Relaxed structures: Cu2CoO3

In Cu2CoO3, every O atom was replaced by S or Se. Each began in the structure of Cu2CoO3, and the atoms and the lattice relaxed within its symmetry.

Cu2CoO3 (Pmmn), spin-polarized, relaxed in r2SCAN (VASP):
{"group": "Pmmn", "origin": 2, "cell": {"a": 3.904, "b": 9.646, "c": 3.242}, "sites": [["Co", "2a", 0.25, 0.25, 0.6619], ["Cu", "4e", 0.25, 0.5826, 0.8125], ["O", "2b", 0.25, 0.75, 0.487], ["O", "4e", 0.25, 0.097, 0.0931]]}

Cu2CoO3 (Pmmn), spin-polarized, relaxed in PBEsol (VASP) (doubtful):
{"group": "Pmmn", "origin": 2, "cell": {"a": 3.833, "b": 9.376, "c": 3.376}, "sites": [["Co", "2a", 0.25, 0.25, 0.709], ["Cu", "4e", 0.25, 0.5851, 0.801], ["O", "2b", 0.25, 0.75, 0.4683], ["O", "4e", 0.25, 0.0943, 0.0905]]}

Cu2CoS3 (Pmmn), relaxed in PBEsol (VASP):
{"group": "Pmmn", "origin": 2, "cell": {"a": 3.717, "b": 11.083, "c": 5.092}, "sites": [["Co", "2a", 0.25, 0.25, 0.6229], ["Cu", "4e", 0.25, 0.5967, 0.8526], ["S", "2b", 0.25, 0.75, 0.5759], ["S", "4e", 0.25, 0.1066, 0.8889]]}

Cu2CoSe3 (Pmmn), unstable to distortion according to a learned potential, relaxed in PBEsol (VASP):
{"group": "Pmmn", "origin": 2, "cell": {"a": 5.021, "b": 11.343, "c": 3.55}, "sites": [["Co", "2a", 0.25, 0.25, 0.5859], ["Cu", "4e", 0.25, 0.5969, 0.9616], ["Se", "2b", 0.25, 0.75, 0.4737], ["Se", "4e", 0.25, 0.1136, 0.0816]]}
